Relaxed structures: SnSe

In SnSe, one Se atom in 27 was replaced by C or O. All runs used one cell of 54 atoms, in which the atoms and the lattice relaxed.

C substituting for Se in SnSe (Fm-3m), 1 in 27, relaxed in PBEsol:
{"group": "Fm-3m", "cell": {"a": 17.68}, "sites": [["C", "4b", 0, 0, 0.5], ["Se", "24e", 0, 0, 0.1703], ["Se", "32f", 0.1672, 0.1672, 0.1672], ["Se", "48i", 0, 0.1667, 0.3333], ["Sn", "4a", 0, 0, 0], ["Sn", "24e", 0, 0, 0.3567], ["Sn", "32f", 0.1658, 0.1658, 0.3342], ["Sn", "48h", 0, 0.1651, 0.1651]]}

C substituting for Se in SnSe (Fm-3m), 1 in 27, relaxed in r2SCAN:
{"group": "Fm-3m", "cell": {"a": 17.904}, "sites": [["C", "4b", 0, 0, 0.5], ["Se", "24e", 0, 0, 0.1678], ["Se", "32f", 0.1664, 0.1664, 0.1664], ["Se", "48i", 0, 0.166, 0.334], ["Sn", "4a", 0, 0, 0], ["Sn", "24e", 0, 0, 0.3578], ["Sn", "32f", 0.1656, 0.1656, 0.3344], ["Sn", "48h", 0, 0.165, 0.165]]}

O substituting for Se in SnSe (Fm-3m), 1 in 27, relaxed in PBEsol:
54
Lattice="-0.0554 8.9107 8.9107 8.858 -0.0018 8.8572 8.858 8.8572 -0.0018" pbc="T T T"
Sn 5.91 8.848 2.948
Sn 0.321 3.03 3.03
Sn 2.872 5.58 3.029
Se 5.877 5.898 2.974
Sn 8.833 5.926 2.953
Se 8.864 8.883 2.973
O 2.453 3.448 3.448
Sn 2.872 3.029 5.58
Se 5.877 2.974 5.898
Sn 8.833 2.952 5.926
Sn 5.886 5.906 5.906
Se 8.836 5.926 5.926
Sn 11.804 5.925 5.925
Se 5.864 8.895 5.93
Sn 8.852 8.87 5.905
Se 11.786 8.882 5.898
Se 2.908 5.96 5.96
Se 8.799 11.855 5.959
Sn 5.91 2.948 8.848
Sn 11.809 8.844 8.844
Se 8.864 2.973 8.883
Se 5.864 5.929 8.895
Sn 8.852 5.905 8.871
Se 11.786 5.898 8.882
Sn -0.033 8.913 8.914
Se 2.901 8.887 8.887
Sn 5.886 8.87 8.871
Se 8.829 8.894 8.894
Se 14.744 8.872 8.873
Sn 2.933 11.821 8.864
Sn 8.86 11.835 8.881
Se 11.787 11.832 8.876
Se 5.875 11.857 8.884
Sn 5.843 14.789 8.912
Se 8.8 14.815 8.924
Sn 11.78 14.751 8.88
Sn 2.933 8.864 11.821
Sn 8.86 8.88 11.835
Se 11.787 8.876 11.832
Sn 5.894 11.823 11.823
Sn 11.861 11.755 11.755
Se 14.74 11.829 11.83
Sn 14.735 14.753 11.834
Se 8.799 5.959 11.856
Se 5.875 8.884 11.858
Se 8.691 11.872 11.872
Se 11.744 14.924 11.871
Sn 5.843 8.912 14.789
Se 8.8 8.924 14.816
Sn 11.78 8.879 14.752
Sn 14.735 11.833 14.753
Se 14.694 14.814 14.815
Sn 17.656 14.814 14.814
Se 11.744 11.871 14.924
